Relaxed structures: CuZn

Films of CuZn with (110) faces were cut to different thicknesses. Each has the bulk's composition, and bare surfaces. The in-plane lattice was held at the bulk's, and all atoms relaxed.

The (110) surface of CuZn (Pm-3m), 4.2 Å film, relaxed in PBE (VASP):
4
Lattice="2.9681 0 0 0 4.1976 0 0 0 15.0978" pbc="T T F"
Zn 1.484 0 6.341
Cu 0 2.099 6.628
Cu 0 0 8.47
Zn 1.484 2.099 8.756
